Relaxed structures: MgCuSn

One point defect at a time was put into MgCuSn: Cu vacancy; Sn vacancy; B interstitial. The perfect cell has 24 atoms. Its lattice was held, and the atoms relaxed.

A neutral Cu vacancy in MgCuSn (F-43m), 24-atom cell, relaxed in PBE (VASP):
{"group": "F-43m", "cell": {"a": 12.496}, "sites": [["Cu", "4b", 0, 0, 0.5], ["Cu", "24g", 0.0013, 0.25, 0.75], ["Mg", "16e", 0.1185, 0.1185, 0.8815], ["Mg", "16e", 0.1236, 0.1236, 0.3764], ["Sn", "16e", 0.1269, 0.1269, 0.6269], ["Sn", "16e", 0.1289, 0.1289, 0.1289]]}

A neutral Sn vacancy in MgCuSn (F-43m), 24-atom cell, relaxed in PBE (VASP):
{"group": "F-43m", "cell": {"a": 12.496}, "sites": [["Cu", "16e", 0.1194, 0.1194, 0.6194], ["Cu", "16e", 0.1256, 0.1256, 0.1256], ["Mg", "4a", 0, 0, 0], ["Mg", "4b", 0, 0, 0.5], ["Mg", "24g", 0.0067, 0.25, 0.75], ["Sn", "4c", 0.25, 0.25, 0.25], ["Sn", "24f", 0, 0, 0.2478]]}

A neutral B interstitial in MgCuSn (F-43m), 24-atom cell, relaxed in PBE (VASP):
25
Lattice="0 6.2478 6.2478 6.2478 0 6.2478 6.2478 6.2478 0" pbc="T T T"
Mg 1.572 1.577 1.504
Mg 4.613 4.675 1.476
Cu 6.23 9.297 3.094
Mg 4.721 1.501 4.603
Mg 1.442 4.665 4.553
Sn 4.722 4.756 4.602
Sn 7.758 7.729 4.621
Mg 7.848 4.675 4.711
Mg 4.641 7.825 4.683
B 3.106 4.815 6.218
Cu 6.247 6.251 6.249
Cu 9.354 9.106 6.218
Sn 7.786 4.644 7.786
Mg 7.74 7.749 7.832
Sn 10.951 7.729 7.814
Sn 4.667 7.841 7.778
Sn 7.738 11.004 7.834
Mg 4.77 4.665 7.882
Cu 9.323 6.251 9.325
Cu 6.23 9.373 9.342
Cu 3.137 6.251 9.358
Sn 7.793 7.841 10.905
Sn 10.923 10.892 10.897
Cu 6.214 6.251 12.435
Cu 9.354 9.352 12.465
